Relaxed structures: LiAuO2

In LiAuO2, every O atom was replaced by S or Se. Each began in the structure of LiAuO2, and the atoms and the lattice relaxed within its symmetry.

LiAuO2 (C2/c), relaxed in PBE (Quantum ESPRESSO):
{"group": "C2/c", "cell": {"a": 10.941, "b": 4.093, "c": 5.37, "beta": 114.76}, "sites": [["Au", "4c", 0.25, 0.25, 0], ["Li", "4e", 0, 0.376, 0.25], ["O", "8f", 0.1399, 0.4598, 0.6335]]}
